Relaxed structures: Cd2Si2P3As

The amount of Sn in Cd2Si2P3As was varied, by putting it in place of one Si atom in cells of 48, 32 and 16 atoms. In each cell the atoms and the lattice relaxed.

Cd2Si2P3As (C2), relaxed in r2SCAN+D3(BJ)-ATM:
{"group": "C2", "cell": {"a": 11.96, "b": 5.709, "c": 5.75, "beta": 118.18}, "sites": [["As", "2a", 0, 0.7021, 0], ["Cd", "4c", 0.129, 0.9998, 0.8709], ["P", "2b", 0, 0.2858, 0.5], ["P", "4c", 0.2496, 0.239, 0.2965], ["Si", "4c", 0.1271, 0.487, 0.382]]}

Sn substituting for Si in Cd2Si2P3As (C2), 8.33% Sn, relaxed in HSE06:
48
Lattice="3.3225 -8.6141 5.1145 -3.3311 -8.6187 -5.1167 5.4549 0.0014 -10.213" pbc="T T T"
P 3.158 -10.117 -11.718
P 3.265 -4.384 -11.741
Cd 1.23 -8.619 -10.905
As 5.429 -13.213 -10.199
Cd 3.526 -11.487 -9.555
Cd 3.546 -5.759 -9.561
P 1.581 -7.233 -8.762
Si 5.941 -14.433 -8.255
Si 5.949 -8.694 -8.263
Si 5.945 -2.956 -8.25
P 4.072 -15.556 -7.655
P 4.087 -9.838 -7.665
P 4.124 -4.144 -7.655
Si 2.212 -8.677 -7.136
Si 2.275 -2.997 -7.065
Si 2.25 -14.37 -7.019
P 0.521 -10.113 -6.664
P 0.5 -4.338 -6.652
P 6.599 -7.268 -6.615
Cd 4.683 -11.491 -5.789
Cd -1.382 -8.615 -5.764
Cd 4.696 -5.755 -5.766
As 2.65 -7.334 -5.281
As 2.755 -13.14 -5.087
As 2.704 -1.746 -5.114
Cd 0.756 -11.525 -4.498
Cd 0.742 -5.707 -4.468
Cd 6.975 -8.608 -4.439
P 5.131 -10.201 -3.622
P -1.139 -7.254 -3.574
P 4.936 -4.375 -3.584
Si 3.219 -14.411 -3.159
Sn 3.211 -8.679 -3.164
Si 3.223 -2.957 -3.164
P 1.362 -4.104 -2.565
P 1.379 -15.565 -2.52
P 1.169 -9.963 -2.524
Si -0.487 -2.955 -1.956
Si -0.499 -14.44 -1.944
Si -0.582 -8.716 -1.928
P 3.903 -7.119 -1.338
Cd 1.875 -11.507 -0.624
Cd 1.877 -5.714 -0.642
As -0.002 -7.473 -0.006
As 0.061 -1.737 -0.01
Cd 4.168 -8.621 0.739
P 2.214 -10.113 1.528
P 2.185 -4.386 1.542

Sn substituting for Si in Cd2Si2P3As (C2), 8.33% Sn, relaxed in PBEsol:
48
Lattice="3.3381 -8.5431 5.0906 -3.3407 -8.5475 -5.0962 5.4134 -0.0025 -10.1282" pbc="T T T"
P 3.109 -10.038 -11.611
P 3.22 -4.354 -11.637
Cd 1.201 -8.549 -10.833
As 5.389 -13.083 -10.115
Cd 3.484 -11.394 -9.477
Cd 3.505 -5.713 -9.485
P 1.562 -7.179 -8.72
Si 5.909 -14.321 -8.184
Si 5.917 -8.626 -8.193
Si 5.909 -2.932 -8.178
P 4.045 -15.45 -7.595
P 4.061 -9.779 -7.603
P 4.092 -4.131 -7.593
Si 2.192 -8.609 -7.081
Si 2.228 -14.257 -6.968
Si 2.249 -2.972 -7.011
P 0.495 -10.036 -6.602
P 6.562 -7.217 -6.532
Cd 4.672 -11.398 -5.745
Cd -1.383 -8.543 -5.737
Cd 4.685 -5.71 -5.716
As 2.628 -7.245 -5.241
As 2.68 -1.706 -5.073
As 2.739 -13.008 -5.048
Cd 0.733 -11.432 -4.469
Cd 6.95 -8.537 -4.384
Cd 0.714 -5.657 -4.435
P 5.125 -10.12 -3.607
P -1.138 -7.2 -3.576
P 4.923 -4.346 -3.562
Si 3.209 -14.297 -3.133
Sn 3.196 -8.609 -3.138
Si 3.206 -2.933 -3.138
P 1.374 -15.456 -2.499
P 1.163 -9.906 -2.507
P 1.352 -4.093 -2.546
Si -0.499 -14.323 -1.933
Si -0.581 -8.645 -1.916
Si -0.488 -2.928 -1.943
P 3.806 -12.847 -1.501
P 3.885 -7.067 -1.295
Cd 1.884 -11.412 -0.617
Cd 1.882 -5.666 -0.637
As 0.001 -7.387 -0.008
As 0.065 -1.698 -0.01
Cd 4.159 -8.551 0.755
P 2.226 -10.034 1.504
P 2.193 -4.355 1.522

Sn substituting for Si in Cd2Si2P3As (C2), 8.33% Sn, relaxed in r2SCAN:
48
Lattice="3.3304 -8.6184 5.1184 -3.3182 -8.6119 -5.1155 5.4565 -0.0022 -10.2193" pbc="T T T"
P 3.169 -10.117 -11.717
P 3.273 -4.383 -11.746
Cd 1.243 -8.615 -10.909
As 5.446 -13.208 -10.201
Cd 3.539 -11.486 -9.556
Cd 3.553 -5.759 -9.566
P 1.593 -7.233 -8.765
Si 5.958 -14.439 -8.258
Si 5.961 -8.698 -8.269
Si 5.95 -2.961 -8.256
P 4.093 -15.559 -7.655
P 4.101 -9.839 -7.667
P 4.13 -4.149 -7.657
Si 2.226 -8.677 -7.139
Si 2.283 -2.998 -7.068
Si 2.275 -14.371 -7.02
P 0.532 -10.111 -6.663
P 6.605 -7.275 -6.613
Cd 4.701 -11.49 -5.794
Cd -1.366 -8.608 -5.764
Cd 4.708 -5.757 -5.765
As 2.657 -7.33 -5.282
As 2.769 -13.133 -5.086
As 2.703 -1.741 -5.118
Cd 0.768 -11.521 -4.499
Cd 0.746 -5.706 -4.469
Cd 6.986 -8.612 -4.439
P 5.146 -10.207 -3.624
P -1.129 -7.253 -3.574
P 4.938 -4.38 -3.581
Si 3.235 -14.416 -3.161
Sn 3.221 -8.682 -3.166
Si 3.223 -2.957 -3.171
P 1.368 -4.111 -2.564
P 1.398 -15.565 -2.515
P 1.18 -9.965 -2.523
Si -0.476 -2.952 -1.956
Si -0.478 -14.44 -1.941
Si -0.569 -8.716 -1.927
P 3.835 -12.956 -1.536
P 3.911 -7.12 -1.333
Cd 1.894 -11.505 -0.623
Cd 1.884 -5.716 -0.641
As 0.003 -7.469 -0.005
As 0.063 -1.732 -0.007
Cd 4.176 -8.625 0.743
P 2.226 -10.116 1.531
P 2.189 -4.39 1.544

Sn substituting for Si in Cd2Si2P3As (C2), 12.5% Sn, relaxed in HSE06:
32
Lattice="2.7332 5.7586 -5.1125 -2.7311 5.7622 5.1177 12.1443 0.0022 0.0263" pbc="T T T"
Cd 13.042 5.769 -4.444
P 11.207 4.156 -3.603
P 4.953 7.146 -3.549
Sn 9.299 5.693 -3.153
P 7.257 4.42 -2.518
P 13.499 7.446 -2.546
Si 11.693 2.748 -1.924
Si 5.501 5.669 -1.913
Si 11.682 8.63 -1.893
P 3.767 4.278 -1.513
P 10.008 7.248 -1.335
Cd 1.817 5.759 -0.705
Cd 8.01 2.877 -0.628
Cd 7.979 8.643 -0.65
As 5.988 1.27 -0.153
As 12.12 4.009 0.024
As 6.073 6.915 0.013
As 0.086 9.834 0.023
Cd 4.115 8.585 0.639
Cd 4.098 2.929 0.664
Cd 10.258 5.748 0.756
P 8.29 4.266 1.549
P 2.169 7.114 1.467
Si 0.5 2.807 1.959
Si 6.572 5.69 1.972
Si 0.5 8.564 1.965
P 4.707 4.542 2.57
P -1.31 7.375 2.616
Si 2.826 5.693 3.1
P 1.151 4.247 3.588
P 7.201 7.139 3.611
Cd -0.717 5.763 4.512

Sn substituting for Si in Cd2Si2P3As (C2), 12.5% Sn, relaxed in PBEsol:
32
Lattice="2.7126 5.7111 -5.0712 -2.7109 5.7156 5.0772 12.1261 0.0018 0.0647" pbc="T T T"
Cd 13.001 5.723 -4.375
P 11.192 4.118 -3.567
P 4.944 7.086 -3.527
Sn 9.273 5.646 -3.107
P 7.235 4.357 -2.478
P 13.468 7.364 -2.49
Si 11.669 2.725 -1.873
Si 5.489 5.622 -1.88
Si 11.659 8.557 -1.842
P 3.747 4.243 -1.473
P 9.98 7.185 -1.27
Cd 1.816 5.714 -0.7
Cd 8.01 2.855 -0.598
Cd 7.97 8.573 -0.626
As 5.977 1.292 -0.138
As 6.065 6.884 0.033
As 0.089 9.78 0.023
As 12.098 4.002 0.063
Cd 4.084 2.909 0.678
Cd 4.101 8.512 0.651
Cd 10.234 5.702 0.791
P 2.174 7.05 1.445
P 8.289 4.228 1.548
Si 0.504 2.783 1.947
Si 6.567 5.643 1.979
Si 0.504 8.493 1.953
P 4.709 4.485 2.569
P -1.3 7.294 2.6
Si 2.833 5.645 3.093
P 1.156 4.207 3.59
P 7.193 7.078 3.63
Cd -0.687 5.718 4.482

Sn substituting for Si in Cd2Si2P3As (C2), 12.5% Sn, relaxed in r2SCAN:
32
Lattice="2.7344 5.7594 -5.113 -2.7322 5.7628 5.1179 12.141 0.0023 0.0218" pbc="T T T"
Cd 13.036 5.771 -4.449
P 11.21 4.153 -3.609
P 4.954 7.146 -3.552
Sn 9.297 5.694 -3.157
P 13.496 7.445 -2.552
P 7.252 4.416 -2.52
Si 11.692 2.748 -1.927
Si 5.499 5.669 -1.913
Si 11.681 8.631 -1.895
P 3.764 4.278 -1.512
P 10.006 7.251 -1.333
Cd 1.817 5.76 -0.707
Cd 7.977 8.644 -0.655
Cd 8.013 2.878 -0.63
As 5.986 1.276 -0.159
As 12.116 4.013 0.019
As 6.072 6.918 0.011
As 0.087 9.841 0.024
Cd 4.112 8.586 0.636
Cd 4.094 2.929 0.663
Cd 10.252 5.748 0.753
P 8.288 4.266 1.545
P 2.167 7.115 1.462
Si 0.499 2.807 1.958
Si 6.569 5.691 1.968
Si 0.499 8.565 1.963
P 4.705 4.541 2.567
P -1.31 7.373 2.616
Si 2.824 5.695 3.099
P 1.15 4.247 3.588
P 7.197 7.139 3.61
Cd -0.713 5.764 4.513

Sn substituting for Si in Cd2Si2P3As (C2), 12.5% Sn, relaxed in r2SCAN+D3(BJ)-ATM:
32
Lattice="2.7247 5.7382 -5.0949 -2.7227 5.7417 5.0999 12.0909 0.0021 0.0178" pbc="T T T"
Cd 12.984 5.75 -4.437
P 11.166 4.138 -3.602
P 4.936 7.12 -3.54
Sn 9.26 5.673 -3.149
P 7.223 4.396 -2.513
P 13.44 7.416 -2.548
Si 11.645 2.737 -1.924
Si 5.477 5.648 -1.907
Si 11.633 8.6 -1.891
P 3.747 4.263 -1.507
P 9.965 7.224 -1.328
Cd 1.808 5.739 -0.706
Cd 7.942 8.612 -0.657
Cd 7.985 2.868 -0.628
As 5.962 1.275 -0.161
As 12.065 4 0.015
As 6.046 6.895 0.009
As 0.088 9.808 0.024
Cd 4.093 8.554 0.632
Cd 4.075 2.92 0.659
Cd 10.208 5.726 0.748
P 8.253 4.25 1.536
P 2.157 7.088 1.454
Si 0.496 2.797 1.95
Si 6.541 5.67 1.959
Si 0.496 8.534 1.956
P 4.685 4.523 2.556
P -1.304 7.343 2.609
Si 2.812 5.674 3.086
P 1.145 4.231 3.576
P 7.166 7.112 3.595
Cd -0.707 5.743 4.499

Sn substituting for Si in Cd2Si2P3As (C2), 25% Sn, relaxed in HSE06:
16
Lattice="6.1418 -2.8915 0.0319 3.3981 2.8998 5.1741 -2.7504 -5.7888 5.1358" pbc="T T T"
P 4.645 -1.368 2.657
Si 2.867 -0.142 3.216
P 1.104 -1.511 3.615
Cd 5.37 -2.891 4.54
As 3.373 -4.484 5.036
As 3.395 1.147 5.15
Cd 1.467 -2.846 5.822
Cd 7.601 -0.051 5.876
P -0.334 -4.516 6.655
P 5.61 -1.501 6.694
Sn 3.909 -5.853 7.137
Si 3.888 -0.066 7.135
P 2.005 -1.205 7.745
Si 6.287 -2.899 8.352
P 4.613 -4.281 8.948
Cd 2.567 -2.887 9.643

Sn substituting for Si in Cd2Si2P3As (C2), 25% Sn, relaxed in PBEsol:
16
Lattice="6.1321 -2.8677 0.0502 3.4083 2.8761 5.1524 -2.7296 -5.7392 5.094" pbc="T T T"
P 4.642 -1.384 2.654
Si 2.875 -0.14 3.205
P 1.108 -1.501 3.615
Cd 5.39 -2.865 4.528
As 3.379 -4.413 5.01
As 3.408 1.164 5.127
Cd 1.472 -2.814 5.797
Cd 7.6 -0.055 5.862
P -0.301 -4.48 6.589
P 5.63 -1.491 6.653
Sn 3.922 -5.803 7.099
Si 3.904 -0.065 7.101
P 2.026 -1.213 7.705
Si 6.303 -2.877 8.322
P 4.623 -4.247 8.929
Cd 2.598 -2.859 9.584

Sn substituting for Si in Cd2Si2P3As (C2), 25% Sn, relaxed in r2SCAN:
16
Lattice="6.1413 -2.8917 0.0304 3.3964 2.8999 5.1727 -2.7512 -5.7889 5.1359" pbc="T T T"
P 4.642 -1.375 2.657
Si 2.867 -0.144 3.215
P 1.102 -1.512 3.617
Cd 5.375 -2.89 4.541
As 3.372 -4.477 5.033
As 3.393 1.15 5.148
Cd 1.462 -2.844 5.823
Cd 7.597 -0.053 5.872
P -0.332 -4.52 6.651
P 5.608 -1.501 6.69
Sn 3.907 -5.853 7.134
Si 3.885 -0.066 7.132
P 2.002 -1.207 7.744
Si 6.285 -2.898 8.352
P 4.611 -4.279 8.951
Cd 2.563 -2.887 9.639

Sn substituting for Si in Cd2Si2P3As (C2), 25% Sn, relaxed in r2SCAN+D3(BJ)-ATM:
16
Lattice="6.1163 -2.881 0.0285 3.381 2.8889 5.1526 -2.7412 -5.7666 5.1173" pbc="T T T"
P 4.623 -1.374 2.646
Si 2.855 -0.144 3.202
P 1.096 -1.507 3.604
Cd 5.358 -2.879 4.525
As 3.358 -4.455 5.013
As 3.377 1.147 5.127
Cd 1.453 -2.832 5.801
Cd 7.564 -0.054 5.847
P -0.331 -4.503 6.624
P 5.584 -1.495 6.664
Sn 3.889 -5.83 7.106
Si 3.867 -0.066 7.104
P 1.991 -1.203 7.715
Si 6.257 -2.886 8.32
P 4.588 -4.263 8.919
Cd 2.547 -2.876 9.6
